Relaxed structures: BaPt2Zn2

Shear strain was applied to BaPt2Zn2 between [100] and [001]. The strain is the decrease of the right angle between them, in hundredths of a radian. Indices refer to the conventional cell of the ordered crystal (I4/mmm). Only the atoms relaxed in the strained cells.

BaPt2Zn2 (I4/mmm), relaxed in HISS:
{"group": "I4/mmm", "cell": {"a": 4.371, "c": 11.059}, "sites": [["Ba", "2a", 0, 0, 0], ["Pt", "4e", 0, 0, 0.3764], ["Zn", "4d", 0, 0.5, 0.25]]}

BaPt2Zn2 (I4/mmm), +1.12% shear strain between [100] and [001], relaxed in r2SCAN:
{"group": "C2/m", "cell": {"a": 11.76, "b": 4.364, "c": 4.364, "beta": 111.14}, "sites": [["Ba", "2a", 0, 0, 0], ["Pt", "4i", 0.124, 0.5, 0.625], ["Zn", "4i", 0.25, 0.5, 0.2487]]}

BaPt2Zn2 (I4/mmm), +1.12% shear strain between [100] and [001], relaxed in PBEsol:
{"group": "C2/m", "cell": {"a": 11.697, "b": 4.314, "c": 4.314, "beta": 111.0}, "sites": [["Ba", "2a", 0, 0, 0], ["Pt", "4i", 0.1224, 0.5, 0.6235], ["Zn", "4i", 0.25, 0.5, 0.2487]]}

BaPt2Zn2 (I4/mmm), +1.12% shear strain between [100] and [001], relaxed in HISS:
{"group": "C2/m", "cell": {"a": 11.843, "b": 4.371, "c": 4.371, "beta": 111.02}, "sites": [["Ba", "2a", 0, 0, 0], ["Pt", "4i", 0.1237, 0.5, 0.6248], ["Zn", "4i", 0.25, 0.5, 0.2489]]}

BaPt2Zn2 (I4/mmm), +1.12% shear strain between [100] and [001], relaxed in HSE06:
{"group": "C2/m", "cell": {"a": 11.869, "b": 4.375, "c": 4.375, "beta": 110.99}, "sites": [["Ba", "2a", 0, 0, 0], ["Pt", "4i", 0.1229, 0.5, 0.624], ["Zn", "4i", 0.25, 0.5, 0.2489]]}

BaPt2Zn2 (I4/mmm), +2.25% shear strain between [100] and [001], relaxed in r2SCAN:
{"group": "C2/m", "cell": {"a": 11.715, "b": 4.364, "c": 4.364, "beta": 110.58}, "sites": [["Ba", "2a", 0, 0, 0], ["Pt", "4i", 0.124, 0.5, 0.6261], ["Zn", "4i", 0.2499, 0.5, 0.2474]]}

BaPt2Zn2 (I4/mmm), +2.25% shear strain between [100] and [001], relaxed in PBEsol:
{"group": "C2/m", "cell": {"a": 11.652, "b": 4.314, "c": 4.315, "beta": 110.44}, "sites": [["Ba", "2a", 0, 0, 0], ["Pt", "4i", 0.1224, 0.5, 0.6247], ["Zn", "4i", 0.2499, 0.5, 0.2473]]}

BaPt2Zn2 (I4/mmm), +2.25% shear strain between [100] and [001], relaxed in HISS:
{"group": "C2/m", "cell": {"a": 11.797, "b": 4.371, "c": 4.372, "beta": 110.46}, "sites": [["Ba", "2a", 0, 0, 0], ["Pt", "4i", 0.1237, 0.5, 0.6259], ["Zn", "4i", 0.2499, 0.5, 0.2477]]}

BaPt2Zn2 (I4/mmm), +2.25% shear strain between [100] and [001], relaxed in HSE06:
{"group": "C2/m", "cell": {"a": 11.823, "b": 4.375, "c": 4.375, "beta": 110.42}, "sites": [["Ba", "2a", 0, 0, 0], ["Pt", "4i", 0.1229, 0.5, 0.6252], ["Zn", "4i", 0.25, 0.5, 0.2479]]}

BaPt2Zn2 (I4/mmm), +3.38% shear strain between [100] and [001], relaxed in r2SCAN:
{"group": "C2/m", "cell": {"a": 11.669, "b": 4.364, "c": 4.365, "beta": 110.02}, "sites": [["Ba", "2a", 0, 0, 0], ["Pt", "4i", 0.124, 0.5, 0.6271], ["Zn", "4i", 0.2499, 0.5, 0.2461]]}

BaPt2Zn2 (I4/mmm), +3.38% shear strain between [100] and [001], relaxed in PBEsol:
{"group": "C2/m", "cell": {"a": 11.608, "b": 4.314, "c": 4.315, "beta": 109.87}, "sites": [["Ba", "2a", 0, 0, 0], ["Pt", "4i", 0.1223, 0.5, 0.6258], ["Zn", "4i", 0.2498, 0.5, 0.2458]]}

BaPt2Zn2 (I4/mmm), +3.38% shear strain between [100] and [001], relaxed in HISS:
{"group": "C2/m", "cell": {"a": 11.752, "b": 4.371, "c": 4.372, "beta": 109.89}, "sites": [["Ba", "2a", 0, 0, 0], ["Pt", "4i", 0.1237, 0.5, 0.627], ["Zn", "4i", 0.2499, 0.5, 0.2466]]}

BaPt2Zn2 (I4/mmm), +3.38% shear strain between [100] and [001], relaxed in HSE06:
{"group": "C2/m", "cell": {"a": 11.778, "b": 4.375, "c": 4.375, "beta": 109.86}, "sites": [["Ba", "2a", 0, 0, 0], ["Pt", "4i", 0.1228, 0.5, 0.6264], ["Zn", "4i", 0.2499, 0.5, 0.2468]]}
